Relaxed structures: Ba5SnS6

In Ba5SnS6, a fraction x of the Ba atoms was replaced by Sr. Every composition used one cell of 12 atoms with 5 of these sites, and the atoms and the lattice relaxed.

Ba5SnS6 (C2/m), relaxed in SOGGA (VASP):
{"group": "C2/m", "cell": {"a": 7.623, "b": 13.197, "c": 7.616, "beta": 109.48}, "sites": [["Ba", "2a", 0, 0, 0], ["Ba", "4g", 0, 0.3341, 0], ["Ba", "4h", 0, 0.1668, 0.5], ["S", "4i", 0.2414, 0.5, 0.2558], ["S", "8j", 0.2427, 0.3386, 0.7441], ["Sn", "2d", 0, 0.5, 0.5]]}

Ba3Sr2SnS6 (C2), relaxed in PBEsol (VASP):
{"group": "C2", "cell": {"a": 7.53, "b": 13.014, "c": 7.483, "beta": 109.18}, "sites": [["Ba", "2a", 0, 0.0009, 0], ["Ba", "2a", 0, 0.6666, 0], ["Ba", "2b", 0, 0.8305, 0.5], ["S", "4c", 0.2271, 0.3365, 0.7387], ["S", "4c", 0.2375, 0.1698, 0.2475], ["S", "4c", 0.2425, 0.4997, 0.2562], ["Sn", "2b", 0, 0.4899, 0.5], ["Sr", "2a", 0, 0.3353, 0], ["Sr", "2b", 0, 0.1649, 0.5]]}

Ba3Sr2SnS6 (C2), relaxed in SOGGA (VASP):
{"group": "C2", "cell": {"a": 7.504, "b": 12.962, "c": 7.457, "beta": 109.18}, "sites": [["Ba", "2a", 0, 0.0005, 0], ["Ba", "2a", 0, 0.6668, 0], ["Ba", "2b", 0, 0.8306, 0.5], ["S", "4c", 0.2268, 0.3367, 0.7384], ["S", "4c", 0.2381, 0.1693, 0.2479], ["S", "4c", 0.2421, 0.4996, 0.2563], ["Sn", "2b", 0, 0.4908, 0.5], ["Sr", "2a", 0, 0.3353, 0], ["Sr", "2b", 0, 0.1649, 0.5]]}

Ba2Sr3SnS6 (C2), relaxed in PBEsol (VASP):
{"group": "C2", "cell": {"a": 7.463, "b": 12.859, "c": 7.424, "beta": 109.29}, "sites": [["Ba", "2a", 0, 0.6669, 0], ["Ba", "2b", 0, 0.8294, 0.5], ["S", "4c", 0.2334, 0.3405, 0.7443], ["S", "4c", 0.2337, 0.1644, 0.2451], ["S", "4c", 0.249, 0.4994, 0.2517], ["Sn", "2b", 0, 0.4936, 0.5], ["Sr", "2a", 0, 0.0014, 0], ["Sr", "2a", 0, 0.3354, 0], ["Sr", "2b", 0, 0.1648, 0.5]]}

Ba2Sr3SnS6 (C2), relaxed in r2SCAN (VASP):
{"group": "C2", "cell": {"a": 7.568, "b": 13.035, "c": 7.515, "beta": 109.21}, "sites": [["Ba", "2a", 0, 0.6663, 0], ["Ba", "2b", 0, 0.8283, 0.5], ["S", "4c", 0.2301, 0.1666, 0.2418], ["S", "4c", 0.2311, 0.3415, 0.742], ["S", "4c", 0.25, 0.9991, 0.7488], ["Sn", "2b", 0, 0.488, 0.5], ["Sr", "2a", 0, 0.0033, 0], ["Sr", "2a", 0, 0.3359, 0], ["Sr", "2b", 0, 0.1636, 0.5]]}

Ba2Sr3SnS6 (C2), relaxed in SOGGA (VASP):
{"group": "C2", "cell": {"a": 7.438, "b": 12.812, "c": 7.398, "beta": 109.28}, "sites": [["Ba", "2a", 0, 0.667, 0], ["Ba", "2b", 0, 0.8293, 0.5], ["S", "4c", 0.2332, 0.3406, 0.744], ["S", "4c", 0.2342, 0.164, 0.2453], ["S", "4c", 0.2485, 0.4994, 0.2521], ["Sn", "2b", 0, 0.4942, 0.5], ["Sr", "2a", 0, 0.0011, 0], ["Sr", "2a", 0, 0.3354, 0], ["Sr", "2b", 0, 0.1648, 0.5]]}

BaSr4SnS6 (C2/m), relaxed in PBEsol (VASP):
{"group": "C2/m", "cell": {"a": 7.357, "b": 12.78, "c": 7.354, "beta": 109.5}, "sites": [["Ba", "2a", 0, 0, 0], ["S", "4i", 0.2421, 0.5, 0.2561], ["S", "8j", 0.2429, 0.3302, 0.7446], ["Sn", "2d", 0, 0.5, 0.5], ["Sr", "4g", 0, 0.3343, 0], ["Sr", "4h", 0, 0.1663, 0.5]]}

BaSr4SnS6 (C2/m), relaxed in SOGGA (VASP):
{"group": "C2/m", "cell": {"a": 7.333, "b": 12.738, "c": 7.33, "beta": 109.5}, "sites": [["Ba", "2a", 0, 0, 0], ["S", "4i", 0.2418, 0.5, 0.2561], ["S", "8j", 0.2426, 0.3305, 0.7442], ["Sn", "2d", 0, 0.5, 0.5], ["Sr", "4g", 0, 0.3342, 0], ["Sr", "4h", 0, 0.1662, 0.5]]}

Sr5SnS6 (C2/m), relaxed in PBEsol (VASP):
{"group": "C2/m", "cell": {"a": 7.289, "b": 12.625, "c": 7.287, "beta": 109.46}, "sites": [["S", "4i", 0.2486, 0.5, 0.2516], ["S", "8j", 0.2486, 0.3344, 0.7489], ["Sn", "2d", 0, 0.5, 0.5], ["Sr", "2a", 0, 0, 0], ["Sr", "4g", 0, 0.3346, 0], ["Sr", "4h", 0, 0.167, 0.5]]}

Sr5SnS6 (C2/m), relaxed in r2SCAN (VASP):
{"group": "C2/m", "cell": {"a": 7.375, "b": 12.772, "c": 7.373, "beta": 109.46}, "sites": [["S", "4i", 0.2487, 0.5, 0.2516], ["S", "8j", 0.2488, 0.3343, 0.7492], ["Sn", "2d", 0, 0.5, 0.5], ["Sr", "2a", 0, 0, 0], ["Sr", "4g", 0, 0.3347, 0], ["Sr", "4h", 0, 0.167, 0.5]]}

Sr5SnS6 (C2/m), relaxed in SOGGA (VASP):
{"group": "C2/m", "cell": {"a": 7.266, "b": 12.583, "c": 7.264, "beta": 109.46}, "sites": [["S", "4i", 0.2482, 0.5, 0.2519], ["S", "8j", 0.2483, 0.3346, 0.7486], ["Sn", "2d", 0, 0.5, 0.5], ["Sr", "2a", 0, 0, 0], ["Sr", "4g", 0, 0.3345, 0], ["Sr", "4h", 0, 0.1669, 0.5]]}
